Relaxed structures: Ba2TiMoO6

One point defect at a time was put into Ba2TiMoO6: O vacancy; Ba vacancy; B interstitial. The perfect cell has 30 atoms. Its lattice was held, and the atoms relaxed.

Ba2TiMoO6 (I4/mmm), relaxed in r2SCAN:
{"group": "I4/mmm", "cell": {"a": 5.681, "c": 8.035}, "sites": [["Ba", "4d", 0, 0.5, 0.25], ["Mo", "2b", 0, 0, 0.5], ["O", "4e", 0, 0, 0.2507], ["O", "8h", 0.2495, 0.2495, 0.5], ["Ti", "2a", 0, 0, 0]]}

Ba2TiMoO6 (started in I4/mmm), relaxed in PBEsol:
{"group": "Fm-3m", "cell": {"a": 7.98}, "sites": [["Ba", "8c", 0.25, 0.25, 0.25], ["Mo", "4b", 0, 0, 0.5], ["O", "24e", 0, 0, 0.2506], ["Ti", "4a", 0, 0, 0]]}

A neutral O vacancy in Ba2TiMoO6 (I4/mmm), 30-atom cell, relaxed in r2SCAN:
29
Lattice="0 4.0173 -4.0173 0 4.0173 4.0173 12.0518 4.0173 0" pbc="T T T"
O 0.019 4.017 -2.029
O 4.008 4.017 -2.023
Ba 2.014 6.026 -2.009
Ba 6.036 6.026 -2.009
Ba 10.029 6.026 -2.009
O 8.034 8.035 -2.012
O 0.019 1.989 0
O 4.008 1.994 0
Mo 0.016 4.017 0
O 2.012 4.017 0
Ti 4.013 4.017 0
O 6.012 4.017 0
Mo 7.992 4.017 0
O 10.028 4.017 0
Ti 11.91 4.017 0
O 0.019 6.046 0
O 4.008 6.04 0
O 8.034 6.023 0
Mo 4.089 8.035 0
O 6.063 8.035 0
Ti 8.066 8.035 0
O 10.056 8.035 0
O 8.034 10.046 0
O 0.019 4.017 2.029
O 4.008 4.017 2.023
Ba 2.014 6.026 2.009
Ba 6.036 6.026 2.009
Ba 10.029 6.026 2.009
O 8.034 8.035 2.012

A neutral O vacancy in Ba2TiMoO6 (I4/mmm), 30-atom cell, relaxed in PBEsol:
29
Lattice="0 3.9901 -3.9901 0 3.9901 3.9901 11.9702 3.9901 0" pbc="T T T"
O 0.021 3.99 -2.012
O 3.978 3.99 -2.01
Ba 2.001 5.985 -1.995
Ba 5.995 5.985 -1.995
Ba 9.961 5.985 -1.995
O 7.979 7.98 -1.997
O 0.021 1.978 0
O 3.978 1.98 0
Mo 0.017 3.99 0
O 1.999 3.99 0
Ti 3.985 3.99 0
O 5.97 3.99 0
Mo 7.94 3.99 0
O 9.959 3.99 0
Ti 11.835 3.99 0
O 0.021 6.002 0
O 3.978 6 0
O 7.979 5.983 0
Mo 4.065 7.98 0
O 6.014 7.98 0
Ti 8.015 7.98 0
O 9.989 7.98 0
O 7.979 9.977 0
O 0.021 3.99 2.012
O 3.978 3.99 2.01
Ba 2.001 5.985 1.995
Ba 5.995 5.985 1.995
Ba 9.961 5.985 1.995
O 7.979 7.98 1.997

A neutral Ba vacancy in Ba2TiMoO6 (I4/mmm), 30-atom cell, relaxed in r2SCAN:
{"group": "I-4m2", "cell": {"a": 5.681, "c": 24.104}, "sites": [["Ba", "2b", 0, 0, 0.5], ["Ba", "4e", 0, 0, 0.1626], ["Ba", "4e", 0, 0, 0.3342], ["Mo", "2c", 0, 0.5, 0.25], ["Mo", "4f", 0, 0.5, 0.5802], ["O", "4f", 0, 0.5, 0.1687], ["O", "4f", 0, 0.5, 0.5009], ["O", "4f", 0, 0.5, 0.6669], ["O", "8h", 0.2483, 0.2517, 0.25], ["O", "16j", 0.244, 0.2491, 0.5835], ["Ti", "2d", 0, 0.5, 0.75], ["Ti", "4f", 0, 0.5, 0.0791]]}

A neutral Ba vacancy in Ba2TiMoO6 (I4/mmm), 30-atom cell, relaxed in PBEsol:
{"group": "I-4m2", "cell": {"a": 5.643, "c": 23.94}, "sites": [["Ba", "2d", 0, 0.5, 0.75], ["Ba", "4f", 0, 0.5, 0.0874], ["Ba", "4f", 0, 0.5, 0.5842], ["Mo", "2b", 0, 0, 0.5], ["Mo", "4e", 0, 0, 0.1695], ["O", "4e", 0, 0, 0.0834], ["O", "4e", 0, 0, 0.2492], ["O", "4e", 0, 0, 0.418], ["O", "8g", 0.2484, 0.2484, 0.5], ["O", "16j", 0.2442, 0.2512, 0.8337], ["Ti", "2a", 0, 0, 0], ["Ti", "4e", 0, 0, 0.3298]]}

A neutral B interstitial in Ba2TiMoO6 (I4/mmm), 30-atom cell, relaxed in r2SCAN:
{"group": "Immm", "cell": {"a": 5.681, "b": 5.681, "c": 24.104}, "sites": [["B", "2d", 0, 0.5, 0], ["Ba", "4j", 0, 0.5, 0.1023], ["Ba", "4j", 0, 0.5, 0.252], ["Ba", "4j", 0, 0.5, 0.4142], ["Mo", "2a", 0, 0, 0], ["Mo", "4i", 0, 0, 0.3318], ["O", "4i", 0, 0, 0.0809], ["O", "4i", 0, 0, 0.2497], ["O", "4i", 0, 0, 0.4181], ["O", "8n", 0.1959, 0.3046, 0], ["O", "16o", 0.2484, 0.2554, 0.3319], ["Ti", "2c", 0, 0, 0.5], ["Ti", "4i", 0, 0, 0.1701]]}

A neutral B interstitial in Ba2TiMoO6 (I4/mmm), 30-atom cell, relaxed in PBEsol:
{"group": "Immm", "cell": {"a": 5.643, "b": 5.643, "c": 23.94}, "sites": [["B", "2d", 0, 0.5, 0], ["Ba", "4j", 0, 0.5, 0.1022], ["Ba", "4j", 0, 0.5, 0.252], ["Ba", "4j", 0, 0.5, 0.4144], ["Mo", "2a", 0, 0, 0], ["Mo", "4i", 0, 0, 0.332], ["O", "4i", 0, 0, 0.0817], ["O", "4i", 0, 0, 0.2498], ["O", "4i", 0, 0, 0.4177], ["O", "8n", 0.1971, 0.3031, 0], ["O", "16o", 0.2479, 0.2548, 0.3319], ["Ti", "2c", 0, 0, 0.5], ["Ti", "4i", 0, 0, 0.1694]]}
